Relaxed structures: Co3In2S2

Shear strain was applied to Co3In2S2 between [0001] and [11-20]. The strain is the decrease of the right angle between them, in hundredths of a radian. Only the atoms relaxed in the strained cells.

Co3In2S2 (R-3m), relaxed in PBEsol (GPAW):
{"group": "R-3m", "cell": {"a": 5.24, "c": 13.378}, "sites": [["Co", "9d", 0, 0.5, 0.5], ["In", "3a", 0, 0, 0], ["In", "3b", 0, 0, 0.5], ["S", "6c", 0, 0, 0.2793]]}

Co3In2S2 (R-3m), relaxed in BLYP (SIESTA):
{"group": "R-3m", "cell": {"a": 5.471, "c": 14.051}, "sites": [["Co", "9d", 0, 0.5, 0.5], ["In", "3a", 0, 0, 0], ["In", "3b", 0, 0, 0.5], ["S", "6c", 0, 0, 0.2752]]}

Co3In2S2 (R-3m), +0.75% shear strain between [0001] and [11-20], relaxed in PBEsol (GPAW):
{"group": "P-1", "cell": {"a": 5.24, "b": 5.24, "c": 5.372, "alpha": 89.82, "beta": 61.02, "gamma": 60.0}, "sites": [["Co", "1b", 0, 0, 0.5], ["Co", "1f", 0.5, 0, 0.5], ["Co", "1h", 0.5, 0.5, 0.5], ["In", "1a", 0, 0, 0], ["In", "1g", 0, 0.5, 0.5], ["S", "2i", 0.4427, 0.278, 0.838]]}

Co3In2S2 (R-3m), +0.75% shear strain between [0001] and [11-20], relaxed in BLYP (SIESTA):
{"group": "P-1", "cell": {"a": 5.471, "b": 5.471, "c": 5.634, "alpha": 89.82, "beta": 61.15, "gamma": 60.0}, "sites": [["Co", "1b", 0, 0, 0.5], ["Co", "1f", 0.5, 0, 0.5], ["Co", "1h", 0.5, 0.5, 0.5], ["In", "1a", 0, 0, 0], ["In", "1g", 0, 0.5, 0.5], ["S", "2i", 0.4511, 0.2738, 0.8254]]}

Co3In2S2 (R-3m), +1.5% shear strain between [0001] and [11-20], relaxed in PBEsol (GPAW):
{"group": "P-1", "cell": {"a": 5.24, "b": 5.24, "c": 5.356, "alpha": 61.13, "beta": 89.64, "gamma": 60.0}, "sites": [["Co", "1b", 0, 0, 0.5], ["Co", "1g", 0, 0.5, 0.5], ["Co", "1h", 0.5, 0.5, 0.5], ["In", "1a", 0, 0, 0], ["In", "1f", 0.5, 0, 0.5], ["S", "2i", 0.2766, 0.4441, 0.838]]}

Co3In2S2 (R-3m), +2.25% shear strain between [0001] and [11-20], relaxed in PBEsol (GPAW):
{"group": "P-1", "cell": {"a": 5.24, "b": 5.24, "c": 5.34, "alpha": 61.23, "beta": 89.46, "gamma": 60.0}, "sites": [["Co", "1b", 0, 0, 0.5], ["Co", "1g", 0, 0.5, 0.5], ["Co", "1h", 0.5, 0.5, 0.5], ["In", "1a", 0, 0, 0], ["In", "1f", 0.5, 0, 0.5], ["S", "2i", 0.2752, 0.4455, 0.838]]}

Co3In2S2 (R-3m), +2.25% shear strain between [0001] and [11-20], relaxed in BLYP (SIESTA):
{"group": "P-1", "cell": {"a": 5.472, "b": 5.472, "c": 5.6, "alpha": 61.37, "beta": 89.46, "gamma": 60.0}, "sites": [["Co", "1b", 0, 0, 0.5], ["Co", "1g", 0, 0.5, 0.5], ["Co", "1h", 0.5, 0.5, 0.5], ["In", "1a", 0, 0, 0], ["In", "1f", 0.5, 0, 0.5], ["S", "2i", 0.2711, 0.4538, 0.8254]]}
